Crystal record: HI3 (P21/m)

HI3 was built from HCl3 (P21/m) by replacing Cl by I.

Method
We optimised the atoms and lattice with plane-wave rev-vdW-DF2 in VASP, keeping the symmetry. We then ran the hybrid HSE06+D3(BJ) (VASP) on the result.

Computing times, on virtual CPUs of a shared Intel Xeon server
Method | k-points | One run
rev-vdW-DF2 (VASP) | 4×5×2 | 4.8 min on 4 CPUs
r2SCAN+D3(BJ) (VASP) | 4×5×2 | 4.1 min on 2 CPUs
MVS (VASP) | 4×5×2 | 2.4 min on 1 CPU
ωB97X (VASP) | 2×3×1 | 1.7 min on 1 CPU
HSE06+D3(BJ) (VASP) | 2×3×1 | 1.9 min on 1 CPU
One run is the wall time to compute the 8-atom cell from scratch, at fixed geometry with those k-points, plus any analysis of its bands, orbitals and charges, which differs between methods.

A machine-learned potential finds that this structure, once disturbed, distorts and gains at least 57 meV per atom. Spin-orbit coupling is left out of the properties listed below, though the crystal holds I. The formation energy's elemental references include the I2 molecule. Optical values are for the mean permittivity over polarisations, from direct transitions, broadened by 0.1 eV or more, and lack excitons, local fields and phonons. They have a k-mesh of their own (6×8×4), which can leave them a few per cent off. For HSE06+D3(BJ) they come from the transitions of rev-vdW-DF2, all moved by the difference between the direct gaps, which can jump by a few tenths of an eV where that gap changes its k-point or its bands. The onset of absorption is not the band gap. In tests on known crystals, it was typically 23% too low in PBEsol and 8% too low in r2SCAN, but 9% too high with the hybrid HSE06.

Structure
data_HI3
_symmetry_space_group_name_H-M 'P21/m'
_symmetry_Int_Tables_number 11
_cell_length_a 5.756
_cell_length_b 4.36
_cell_length_c 11.874
_cell_angle_alpha 90
_cell_angle_beta 103.05
_cell_angle_gamma 90
loop_
_atom_site_label
_atom_site_fract_x
_atom_site_fract_y
_atom_site_fract_z
H1 0.1058 0.75 0.1618
I1 0.8501 0.25 0.2714
I2 0.3283 0.75 0.0954
I3 0.2755 0.25 0.4329

Properties
Band gap (eV): rev-vdW-DF2 gives 0.37, HSE06+D3(BJ) gives 1.27
Formation energy (eV/atom): rev-vdW-DF2 gives −0.231
Volume per atom (Å³): rev-vdW-DF2 gives 36.29
Onset of strong absorption (10 per μm), in eV: rev-vdW-DF2 gives 1.68, HSE06+D3(BJ) gives 2.39

In rev-vdW-DF2 the gap is nearly direct; the valence edge is mainly I p; the conduction edge is mainly I p. ωB97X typically makes a semiconductor's gap 4.2 eV too wide. The hybrid ωB97X in the program VASP disagrees on the band gap, giving 5.91 eV. Local-orbital LDA in the program SIESTA disagrees on the volume per atom, giving 31.81 Å³.

Stability
At 0 K, LDA in the program GPAW finds it unstable, with imaginary vibration at the zone centre (down to 409i cm⁻¹).